Relaxed structures: SrZrN2

Biaxial strain was applied to SrZrN2 in the (0001) plane. Positive strain is tensile. Indices refer to the conventional cell of the ordered crystal (R-3m). The atoms and the rest of the lattice relaxed, so that the only stress is the imposed one.

SrZrN2 (R-3m), -0.8% biaxial strain in the (0001) plane, relaxed in LDA (GPAW):
{"group": "R-3m", "cell": {"a": 3.29, "c": 17.554}, "sites": [["N", "6c", 0, 0, 0.2335], ["Sr", "3a", 0, 0, 0], ["Zr", "3b", 0, 0, 0.5]]}

SrZrN2 (R-3m), -1.6% biaxial strain in the (0001) plane, relaxed in LDA (GPAW):
{"group": "R-3m", "cell": {"a": 3.263, "c": 17.618}, "sites": [["N", "6c", 0, 0, 0.2337], ["Sr", "3a", 0, 0, 0], ["Zr", "3b", 0, 0, 0.5]]}

SrZrN2 (R-3m), -2.4% biaxial strain in the (0001) plane, relaxed in LDA (GPAW):
{"group": "R-3m", "cell": {"a": 3.237, "c": 17.683}, "sites": [["N", "6c", 0, 0, 0.2338], ["Sr", "3a", 0, 0, 0], ["Zr", "3b", 0, 0, 0.5]]}

SrZrN2 (R-3m), -2.4% biaxial strain in the (0001) plane, other dimensions held, relaxed in LDA (GPAW):
{"group": "R-3m", "cell": {"a": 3.237, "c": 17.489}, "sites": [["N", "6c", 0, 0, 0.234], ["Sr", "3a", 0, 0, 0], ["Zr", "3b", 0, 0, 0.5]]}
